Relaxed structures: Sn2Ge5Si9

In Sn2Ge5Si9, one Sn atom in 4 (next to 2 Ge and 2 Si) was replaced by Mg, Ga or Sb. All runs used one cell of 32 atoms, in which the atoms and the lattice relaxed.

Sn2Ge5Si9 (P1), relaxed in r2SCAN:
32
Lattice="-0.0011 -7.9863 -0.0004 -8.7101 -1.9977 0.0107 -0.4453 1.996 -10.3621" pbc="T T T"
Ge -6.566 -3.995 -9.577
Ge -6.566 -0.001 -9.577
Sn -4.986 -5.992 -9.341
Sn -4.985 -1.998 -9.341
Si -1.01 -3.994 -8.42
Si -1.01 -0.001 -8.42
Ge -8.389 -7.989 -7.968
Ge -8.388 -3.996 -7.968
Si -4.029 -5.991 -6.98
Si -4.028 -1.997 -6.98
Si -2.742 -3.994 -6.79
Si -2.742 -0.001 -6.789
Si -7.324 -7.987 -5.765
Si -7.323 -3.994 -5.765
Ge -5.934 -5.991 -5.494
Ge -5.934 -1.997 -5.494
Ge -1.725 -3.993 -4.624
Ge -1.725 0 -4.624
Si -0.424 -5.99 -4.242
Si -0.424 -1.997 -4.242
Si -4.913 -5.989 -3.302
Si -4.912 -1.996 -3.302
Ge -3.569 -7.986 -2.978
Ge -3.569 -3.993 -2.978
Si -8.423 -7.988 -2.005
Si -8.422 -3.995 -2.004
Sn -6.903 -5.992 -1.671
Sn -6.902 -1.998 -1.67
Si -2.65 -7.986 -0.728
Si -2.649 -3.993 -0.728
Si -1.38 -5.99 -0.343
Si -1.379 -1.997 -0.343

Sn2Ge5Si9 (P1), relaxed in PBEsol:
32
Lattice="-0.0017 -7.9756 -0.0004 -8.6881 -1.9957 0.0121 -0.4424 1.9933 -10.3409" pbc="T T T"
Ge -6.552 -3.99 -9.551
Ge -6.551 -0.002 -9.551
Sn -4.968 -5.984 -9.324
Sn -4.968 -1.996 -9.323
Si -1.012 -3.989 -8.405
Si -1.011 -0.001 -8.405
Ge -8.376 -7.979 -7.941
Ge -8.375 -3.991 -7.941
Si -4.018 -5.983 -6.965
Si -4.017 -1.995 -6.965
Si -2.738 -3.99 -6.78
Si -2.737 -0.002 -6.779
Si -7.304 -7.977 -5.748
Si -7.303 -3.989 -5.748
Ge -5.921 -5.983 -5.483
Ge -5.92 -1.995 -5.483
Ge -1.715 -3.988 -4.621
Ge -1.714 0 -4.621
Si -0.421 -5.982 -4.232
Si -0.42 -1.994 -4.232
Si -4.898 -5.981 -3.295
Si -4.897 -1.993 -3.295
Ge -3.556 -7.976 -2.976
Ge -3.555 -3.988 -2.975
Si -8.403 -7.978 -1.997
Si -8.402 -3.99 -1.997
Sn -6.884 -5.984 -1.667
Sn -6.883 -1.997 -1.667
Si -2.639 -7.975 -0.728
Si -2.639 -3.988 -0.728
Si -1.377 -5.982 -0.34
Si -1.376 -1.994 -0.34

Sn2Ge5Si9 (P1), relaxed in HSE06:
32
Lattice="0.0002 -7.9784 0.0004 -8.7182 -1.9944 0.0079 -0.4496 1.9951 -10.3645" pbc="T T T"
Ge -6.573 -3.989 -9.583
Ge -6.573 0.001 -9.584
Sn -4.989 -5.983 -9.345
Sn -4.99 -1.994 -9.345
Si -1.015 -3.989 -8.423
Si -1.015 0 -8.423
Ge -8.398 -7.978 -7.972
Ge -8.398 -3.989 -7.972
Si -4.035 -5.983 -6.986
Si -4.035 -1.994 -6.986
Si -2.747 -3.989 -6.795
Si -2.747 0 -6.795
Si -7.332 -7.978 -5.767
Si -7.332 -3.989 -5.767
Ge -5.94 -5.983 -5.497
Ge -5.94 -1.994 -5.497
Ge -1.73 -3.989 -4.625
Ge -1.73 0 -4.625
Si -0.424 -5.984 -4.242
Si -0.424 -1.994 -4.242
Si -4.922 -5.984 -3.301
Si -4.922 -1.994 -3.301
Ge -3.574 -7.978 -2.976
Ge -3.574 -3.989 -2.977
Si -8.43 -7.978 -2.005
Si -8.43 -3.989 -2.006
Sn -6.911 -5.983 -1.673
Sn -6.911 -1.994 -1.673
Si -2.65 -7.978 -0.726
Si -2.65 -3.989 -0.726
Si -1.38 -5.984 -0.343
Si -1.38 -1.995 -0.343

Mg substituting for Sn (next to 2 Ge and 2 Si) in Sn2Ge5Si9 (P1), 1 in 4, relaxed in r2SCAN:
32
Lattice="-0.0032 -7.9048 -0.0154 -8.7787 -1.9798 0.042 -0.4066 1.9555 -10.3344" pbc="T T T"
Ge -6.609 -3.842 -9.49
Ge -6.58 -0.163 -9.443
Sn -5.051 -5.945 -9.344
Mg -4.81 -2.024 -9.33
Si -1.031 -3.964 -8.413
Si -1.017 -0.01 -8.4
Ge -8.458 -7.909 -7.937
Ge -8.459 -3.978 -7.938
Si -4.072 -5.929 -6.972
Si -4.05 -1.968 -6.867
Si -2.778 -3.948 -6.797
Si -2.766 0 -6.778
Si -7.377 -7.913 -5.739
Si -7.382 -3.969 -5.741
Ge -5.974 -5.938 -5.473
Ge -5.991 -1.989 -5.458
Ge -1.727 -3.971 -4.624
Ge -1.727 0.002 -4.605
Si -0.419 -1.984 -4.252
Si -0.393 -5.94 -4.236
Si -4.949 -5.932 -3.28
Si -4.911 -1.994 -3.277
Ge -3.584 -7.907 -2.983
Ge -3.56 -3.971 -2.984
Si -8.45 -7.952 -1.963
Si -8.463 -3.941 -1.989
Sn -6.937 -5.94 -1.622
Sn -6.869 -2.007 -1.606
Si -2.606 -3.957 -0.767
Si -2.681 -7.91 -0.728
Si -1.373 -5.934 -0.379
Si -1.369 -1.979 -0.372

Mg substituting for Sn (next to 2 Ge and 2 Si) in Sn2Ge5Si9 (P1), 1 in 4, relaxed in PBEsol:
32
Lattice="-0.0047 -7.8655 -0.0169 -8.7675 -1.9716 0.0467 -0.3998 1.9437 -10.3232" pbc="T T T"
Ge -6.592 -3.765 -9.46
Ge -6.549 -0.231 -9.394
Sn -5.076 -5.916 -9.346
Mg -4.704 -2.032 -9.304
Si -1.033 -3.944 -8.416
Si -1.031 -0.012 -8.392
Ge -8.458 -7.878 -7.92
Ge -8.457 -3.956 -7.922
Si -4.078 -5.895 -6.981
Si -2.771 -3.931 -6.799
Si -4.049 -1.959 -6.83
Si -2.771 0.006 -6.773
Si -7.374 -7.874 -5.729
Si -7.383 -3.953 -5.731
Ge -5.968 -5.909 -5.472
Ge -5.995 -1.982 -5.441
Ge -1.719 -3.96 -4.635
Ge -1.725 0.011 -4.611
Si -0.377 -5.913 -4.216
Si -0.421 -1.973 -4.248
Si -4.956 -5.905 -3.278
Si -4.906 -1.985 -3.276
Ge -3.575 -7.865 -2.986
Ge -3.552 -3.956 -3.004
Si -8.458 -3.91 -1.986
Si -8.427 -7.929 -1.945
Sn -6.927 -5.906 -1.606
Sn -6.828 -2.009 -1.576
Si -2.579 -3.938 -0.807
Si -2.696 -7.87 -0.724
Si -1.37 -5.913 -0.385
Si -1.368 -1.961 -0.373

Mg substituting for Sn (next to 2 Ge and 2 Si) in Sn2Ge5Si9 (P1), 1 in 4, relaxed in HSE06:
32
Lattice="-0.0002 -7.8664 0.0016 -8.7965 -1.9669 0.0497 -0.4044 1.9685 -10.3763" pbc="T T T"
Ge -6.648 -3.854 -9.518
Ge -6.643 -0.089 -9.504
Mg -4.82 -1.973 -9.367
Sn -4.99 -5.901 -9.341
Si -1.043 -3.93 -8.439
Si -1.025 0 -8.431
Ge -8.483 -7.852 -7.926
Ge -8.478 -3.944 -7.933
Si -4.062 -5.899 -6.96
Si -4.073 -1.963 -6.915
Si -2.774 -3.917 -6.807
Si -2.767 -0.01 -6.797
Si -7.387 -7.866 -5.732
Si -7.389 -3.932 -5.739
Ge -5.979 -5.899 -5.472
Ge -5.985 -1.965 -5.463
Ge -1.724 -3.939 -4.643
Ge -1.728 0.01 -4.62
Si -0.407 -1.965 -4.259
Si -0.389 -5.896 -4.238
Si -4.949 -5.89 -3.278
Si -4.925 -1.976 -3.281
Ge -3.583 -7.861 -2.974
Ge -3.551 -3.937 -2.992
Si -8.474 -7.889 -1.954
Si -8.483 -3.907 -1.981
Sn -6.94 -5.889 -1.626
Sn -6.89 -1.973 -1.624
Si -2.63 -3.93 -0.763
Si -2.664 -7.868 -0.721
Si -1.371 -5.891 -0.367
Si -1.364 -1.974 -0.368

Ga substituting for Sn (next to 2 Ge and 2 Si) in Sn2Ge5Si9 (P1), 1 in 4, relaxed in r2SCAN:
32
Lattice="-0.0012 -7.8724 -0.0004 -8.7239 -1.9694 0.0029 -0.4552 1.9675 -10.3342" pbc="T T T"
Ge -6.531 -3.788 -9.536
Ge -6.528 -0.15 -9.54
Sn -5.024 -5.905 -9.33
Ga -4.909 -1.97 -9.298
Si -1.006 -3.939 -8.408
Si -1.029 0.002 -8.397
Ge -8.383 -7.884 -7.971
Ge -8.387 -3.93 -7.971
Si -4.081 -1.973 -7.068
Si -4.045 -5.902 -6.978
Si -2.752 -3.922 -6.786
Si -2.769 -0.016 -6.785
Si -7.341 -7.878 -5.764
Si -7.345 -3.932 -5.765
Ge -5.946 -5.903 -5.49
Ge -5.93 -1.971 -5.512
Ge -1.757 -3.937 -4.608
Ge -1.752 0.001 -4.62
Si -0.42 -5.904 -4.227
Si -0.43 -1.97 -4.238
Si -4.932 -5.899 -3.302
Si -4.933 -1.973 -3.314
Ge -3.582 -7.874 -2.969
Ge -3.576 -3.935 -2.94
Si -8.451 -7.871 -1.987
Si -8.466 -3.941 -2.009
Sn -6.887 -5.897 -1.638
Sn -6.89 -1.98 -1.643
Si -2.663 -7.873 -0.725
Si -2.746 -3.936 -0.655
Si -1.403 -5.886 -0.334
Si -1.403 -1.988 -0.336

Ga substituting for Sn (next to 2 Ge and 2 Si) in Sn2Ge5Si9 (P1), 1 in 4, relaxed in PBEsol:
32
Lattice="-0.0017 -7.854 -0.0002 -8.7089 -1.9654 0.0039 -0.4532 1.9632 -10.3172" pbc="T T T"
Ge -6.522 -3.767 -9.512
Ge -6.519 -0.163 -9.516
Sn -5.022 -5.892 -9.32
Ga -4.885 -1.966 -9.282
Si -1.009 -3.93 -8.397
Si -1.034 0.002 -8.384
Ge -8.377 -7.866 -7.949
Ge -8.38 -3.921 -7.949
Si -4.073 -1.969 -7.054
Si -4.04 -5.887 -6.971
Si -2.749 -3.914 -6.779
Si -2.768 -0.016 -6.776
Si -7.332 -3.923 -5.751
Si -7.328 -7.859 -5.75
Ge -5.936 -5.889 -5.483
Ge -5.92 -1.967 -5.503
Ge -1.749 -3.93 -4.607
Ge -1.744 0.003 -4.618
Si -0.415 -5.89 -4.216
Si -0.428 -1.965 -4.231
Si -4.922 -5.885 -3.297
Si -4.923 -1.968 -3.309
Ge -3.571 -7.855 -2.966
Ge -3.564 -3.926 -2.939
Si -8.436 -7.854 -1.978
Si -8.453 -3.932 -2.005
Sn -6.872 -5.883 -1.633
Sn -6.874 -1.976 -1.638
Si -2.658 -7.855 -0.723
Si -2.738 -3.926 -0.658
Si -1.402 -5.872 -0.332
Si -1.399 -1.983 -0.333

Ga substituting for Sn (next to 2 Ge and 2 Si) in Sn2Ge5Si9 (P1), 1 in 4, relaxed in HSE06:
32
Lattice="-0.0022 -7.8663 -0.005 -8.7358 -1.9689 -0.0038 -0.4622 1.9599 -10.3423" pbc="T T T"
Ge -6.564 -3.783 -9.561
Ge -6.559 -0.156 -9.559
Sn -5.027 -5.905 -9.344
Ga -4.895 -1.976 -9.306
Si -1.018 -3.94 -8.421
Si -1.043 -0.002 -8.406
Ge -8.408 -7.883 -7.981
Ge -8.411 -3.931 -7.979
Si -4.085 -1.973 -7.066
Si -4.057 -5.897 -6.99
Si -2.759 -3.924 -6.795
Si -2.777 -0.016 -6.791
Si -7.356 -7.877 -5.775
Si -7.36 -3.933 -5.774
Ge -5.96 -5.903 -5.5
Ge -5.943 -1.974 -5.517
Ge -1.758 -3.94 -4.617
Ge -1.755 0 -4.624
Si -0.423 -5.904 -4.23
Si -0.437 -1.972 -4.244
Si -4.944 -5.898 -3.309
Si -4.943 -1.976 -3.316
Ge -3.591 -7.871 -2.977
Ge -3.583 -3.936 -2.949
Si -8.46 -7.87 -1.998
Si -8.478 -3.939 -2.023
Sn -6.908 -5.895 -1.656
Sn -6.906 -1.985 -1.656
Si -2.663 -7.868 -0.734
Si -2.735 -3.935 -0.671
Si -1.401 -5.885 -0.34
Si -1.4 -1.986 -0.339

Sb substituting for Sn (next to 2 Ge and 2 Si) in Sn2Ge5Si9 (P1), 1 in 4, relaxed in r2SCAN:
32
Lattice="0.0049 -8.0232 -0.0083 -8.6662 -2.0004 0.0133 -0.4392 1.9953 -10.3462" pbc="T T T"
Ge -6.545 -4.059 -9.57
Ge -6.551 0.046 -9.571
Sn -4.899 -6.019 -9.316
Sb -4.966 -2.006 -9.322
Si -0.982 -4.025 -8.415
Si -1.004 -0.01 -8.405
Ge -8.354 -8.04 -7.935
Ge -8.355 -4.007 -7.933
Si -3.978 -6.021 -6.955
Si -3.978 -2.011 -6.945
Si -2.72 -4.024 -6.794
Si -2.731 0.003 -6.787
Si -7.272 -8.024 -5.752
Si -7.276 -4.017 -5.746
Ge -5.898 -6.02 -5.494
Ge -5.914 -2.01 -5.493
Ge -1.707 -4.006 -4.618
Ge -1.711 -0.007 -4.621
Si -0.424 -6.02 -4.248
Si -0.424 -2.006 -4.242
Si -4.873 -6.024 -3.312
Si -4.877 -2.006 -3.312
Ge -3.548 -8.027 -2.988
Ge -3.564 -4.014 -2.979
Si -8.383 -8.01 -2
Si -8.395 -4.014 -2
Sn -6.862 -6.004 -1.699
Sn -6.879 -2.008 -1.698
Si -2.619 -8.025 -0.747
Si -2.609 -4.017 -0.74
Si -1.375 -6.029 -0.332
Si -1.382 -2.002 -0.327

Sb substituting for Sn (next to 2 Ge and 2 Si) in Sn2Ge5Si9 (P1), 1 in 4, relaxed in PBEsol:
32
Lattice="0.0068 -8.0066 -0.0064 -8.6486 -1.9942 0.0067 -0.4472 1.9937 -10.331" pbc="T T T"
Ge -6.547 -4.052 -9.555
Ge -6.55 0.056 -9.562
Sn -4.887 -6.001 -9.305
Sb -4.964 -1.997 -9.316
Si -0.987 -4.016 -8.406
Si -1.013 -0.009 -8.397
Ge -8.347 -8.021 -7.919
Ge -8.355 -3.994 -7.913
Si -3.977 -6.006 -6.943
Si -3.978 -2.004 -6.942
Si -2.718 -4.013 -6.789
Si -2.731 0.005 -6.782
Si -7.26 -8.005 -5.743
Si -7.264 -4.008 -5.738
Ge -5.893 -6.005 -5.486
Ge -5.908 -2.003 -5.491
Ge -1.701 -3.995 -4.617
Ge -1.705 -0.007 -4.621
Si -0.424 -6.005 -4.238
Si -0.422 -2.001 -4.23
Si -4.861 -6.011 -3.311
Si -4.867 -2 -3.314
Ge -3.539 -8.009 -2.988
Ge -3.555 -4.004 -2.98
Si -8.367 -7.988 -2
Si -8.383 -4.005 -1.998
Sn -6.846 -5.986 -1.7
Sn -6.867 -2.001 -1.704
Si -2.607 -8.008 -0.754
Si -2.599 -4.009 -0.743
Si -1.37 -6.017 -0.328
Si -1.383 -1.997 -0.323
